Relaxed structures: MnRuP2

Films of MnRuP2 with (001) faces were cut to different thicknesses. Each has the bulk's composition, and bare surfaces. Indices refer to the conventional cell of the ordered crystal (P21/m). The in-plane lattice was held at the bulk's, and all atoms relaxed.

The (001) surface of MnRuP2 (P21/m), 6.0 Å film, relaxed in PBEsol (VASP) (doubtful):
8
Lattice="2.9469 0 0 0 5.4301 0 0 0 18.3157" pbc="T T F"
P 0.737 1.165 6.538
Mn 2.21 2.593 7.492
Ru 2.21 5.336 7.926
P 0.737 3.648 8.805
P 2.21 1.633 9.511
Ru 0.737 5.375 10.389
Mn 0.737 2.688 10.824
P 2.21 4.116 11.777

The (001) surface of MnRuP2 (P21/m), 12.0 Å film, relaxed in PBEsol (VASP) (doubtful):
16
Lattice="2.9469 0 0 0 5.4301 0 0 0 24.3316" pbc="T T F"
P 0.737 1.169 6.548
Mn 2.21 2.61 7.508
Ru 2.21 5.339 7.893
P 0.737 3.631 8.803
P 2.21 1.666 9.509
Ru 0.737 5.371 10.382
Mn 0.737 2.654 10.977
P 2.21 4.196 11.818
P 0.737 1.01 12.514
Mn 2.21 2.553 13.355
Ru 2.21 5.266 13.95
P 0.737 3.541 14.823
P 2.21 1.576 15.528
Ru 0.737 5.298 16.438
Mn 0.737 2.597 16.824
P 2.21 4.038 17.784

The (001) surface of MnRuP2 (P21/m), 18.0 Å film, relaxed in PBEsol (VASP) (doubtful):
24
Lattice="2.9469 0 0 0 5.4301 0 0 0 30.3475" pbc="T T F"
P 0.737 1.172 6.546
Mn 2.21 2.611 7.509
Ru 2.21 5.339 7.89
P 0.737 3.631 8.804
P 2.21 1.667 9.509
Ru 0.737 5.37 10.38
Mn 0.737 2.651 10.977
P 2.21 4.196 11.816
P 0.737 1.02 12.515
Mn 2.21 2.569 13.374
Ru 2.21 5.285 13.933
P 0.737 3.516 14.813
P 2.21 1.616 15.535
Ru 0.737 5.277 16.414
Mn 0.737 2.563 16.974
P 2.21 4.113 17.833
P 0.737 0.936 18.531
Mn 2.21 2.481 19.371
Ru 2.21 5.193 19.967
P 0.737 3.466 20.838
P 2.21 1.502 21.543
Ru 0.737 5.224 22.457
Mn 0.737 2.521 22.838
P 2.21 3.96 23.801
